Hf2ZrS5Te (P3m1)

The starting structure is that of HfS2 (P-3m1), with 1/6 of the S replaced by Te and 1/3 of the Hf replaced by Zr in one ordered arrangement.

We optimised the atoms and lattice with plane-wave PBE+D3(BJ) in VASP, keeping the symmetry.

Computing times, on virtual CPUs of a shared server
Method | k-points | One run
PBE+D3(BJ) (VASP) | 10×10×2 | 2.3 min on 1 CPU
One run is the wall time to compute the 9-atom cell from scratch, at fixed geometry with those k-points, plus any analysis of its bands, orbitals and charges, which differs between methods.

The density of states is a broadened average over interpolated bands, and can be 20% or more from the value at the Fermi level itself. The formation energy's elemental references include the S8 molecule.

The crystal is trigonal (P3m1). Its primitive cell in fractional coordinates:
a, b, c = 3.64, 3.64, 17.748 Å; α, β, γ = 90°, 90°, 120°
S 0.6667 0.3333 0.7499
S 0.3333 0.6667 0.9091
S 0.6667 0.3333 0.4276
S 0.3333 0.6667 0.5881
S 0.6667 0.3333 0.0743
Zr 0 0 0.9911
Te 0.3333 0.6667 0.2398
Hf 0 0 0.6692
Hf 0 0 0.3508

Property | PBE+D3(BJ)
Formation energy (eV/atom) | −1.532
Volume per atom (Å³) | 22.63
Density of states at E_F (states/eV per atom) | 0.16

It has no band gap in PBE+D3(BJ), and the states at the Fermi level are mainly Hf d and Zr d.